Hexagonal CoBN2 from first principles

CoBN2 was derived from FeBN2 (P-6m2; itself made from BN by substitution) by replacing Fe by Co.

The geometry is from rVV10 (our DFT code, 420 eV cutoff) under symmetry constraints.

Computing times, on virtual CPUs of a shared Intel Xeon (Granite Rapids) server
Method | k-points | One run
rVV10 (our DFT code) | 14×14×6 | 21 s on 1 CPU
r2SCAN+rVV10 (VASP) | 14×14×6 | not given
One run is the wall time to compute the 4-atom cell from scratch, at fixed geometry with those k-points, plus any analysis of its bands, orbitals and charges, which differs between methods.

A machine-learned potential finds that this structure, once disturbed, distorts and gains at least 460 meV per atom. The density of states is a broadened average over interpolated bands, and can be 20% or more from the value at the Fermi level itself. rVV10: This metal's phonons change too much with the k-mesh or smearing to give. The properties listed below are for a state with no moment on Co. The Fermi velocity is from interpolated bands, which at times puts it 10 to 20% too low. The geometry comes from the rVV10 functional, which tends to make lattice constants too large, by up to about 3%.

data_CoBN2
_symmetry_space_group_name_H-M 'P-6m2'
_symmetry_Int_Tables_number 187
_cell_length_a 2.834
_cell_length_b 2.834
_cell_length_c 6.504
_cell_angle_alpha 90
_cell_angle_beta 90
_cell_angle_gamma 120
loop_
_atom_site_label
_atom_site_fract_x
_atom_site_fract_y
_atom_site_fract_z
B1 0 0 0
N1 0.6667 0.3333 0
N2 0.3333 0.6667 0.5
Co1 0 0 0.5

Property | rVV10
Formation energy (eV/atom) | 0.118
Volume per atom (Å³) | 11.31
Density of states at E_F (states/eV per atom) | 0.39
Mean Fermi velocity (10⁵ m/s) | 5.6

It has no band gap in rVV10, and the states at the Fermi level are mainly Co d. Local-orbital LDA in the program SIESTA disagrees on the formation energy, giving −0.258 eV/atom.

At 0 K, rVV10 finds it unstable, with imaginary vibration at the zone centre (down to 537i cm⁻¹). In rVV10 it is unstable against its elements.